Relaxed structures: GeSb2Se4

One point defect at a time was put into GeSb2Se4: Ge-on-Se antisite (next to 3 Ge and 3 Se); Sb interstitial. The perfect cell has 28 atoms. Its lattice was held, and the atoms relaxed.

GeSb2Se4 (R-3m), relaxed in PBEsol:
{"group": "R-3m", "cell": {"a": 3.852, "c": 38.276}, "sites": [["Ge", "3a", 0, 0, 0], ["Sb", "6c", 0, 0, 0.1354], ["Se", "6c", 0, 0, 0.2943], ["Se", "6c", 0, 0, 0.4242]]}

A neutral Ge-on-Se antisite (next to 3 Ge and 3 Se) in GeSb2Se4 (R-3m), 28-atom cell, relaxed in PBEsol:
{"group": "R3m", "cell": {"a": 7.703, "c": 38.276}, "sites": [["Ge", "3a", 0, 0, 0.0019], ["Ge", "3a", 0, 0, 0.7128], ["Ge", "9b", 0.1673, 0.3346, 0.3337], ["Sb", "3a", 0, 0, 0.1434], ["Sb", "3a", 0, 0, 0.8675], ["Sb", "9b", 0.1676, 0.3351, 0.1942], ["Sb", "9b", 0.1762, 0.3523, 0.467], ["Se", "3a", 0, 0, 0.2986], ["Se", "3a", 0, 0, 0.4292], ["Se", "3a", 0, 0, 0.576], ["Se", "9b", 0.0013, 0.5007, 0.2965], ["Se", "9b", 0.0151, 0.5075, 0.4188], ["Se", "9b", 0.1669, 0.3337, 0.0407], ["Se", "9b", 0.1685, 0.337, 0.906]]}

A neutral Sb interstitial in GeSb2Se4 (R-3m), 28-atom cell, relaxed in PBEsol:
29
Lattice="3.8516 6.6712 0 3.8516 -6.6712 0 -3.8516 2.2237 -12.7586" pbc="T T T"
Se -0.103 0.204 -11.49
Se 1.926 3.724 -11.473
Se 0.103 6.875 -11.49
Se -1.926 3.609 -11.39
Sb 1.926 -0.497 -9.881
Se -1.926 1.208 -9.551
Se 1.926 2.149 -9.365
Se 0.081 -2.313 -8.497
Se -0.081 4.358 -8.497
Sb -0.121 1.758 -7.512
Sb 3.973 1.758 -7.512
Sb 1.926 5.701 -7.258
Sb 1.926 -1.077 -6.885
Sb 1.926 3.325 -5.378
Sb 1.926 -3.662 -5.316
Sb -0.097 0.029 -4.912
Sb 3.949 0.029 -4.912
Se 3.885 -2.333 -3.664
Se 3.818 4.339 -3.664
Se 1.926 1.076 -3.454
Se 5.777 1.006 -3.13
Se 3.898 -4.339 -1.628
Se 1.926 -1.048 -1.638
Se 3.805 2.332 -1.628
Se 5.777 -1.002 -1.523
Ge 1.926 -3.226 -0.324
Ge 1.926 3.364 -0.243
Ge 3.828 -6.448 -0.087
Ge 3.875 0.224 -0.087
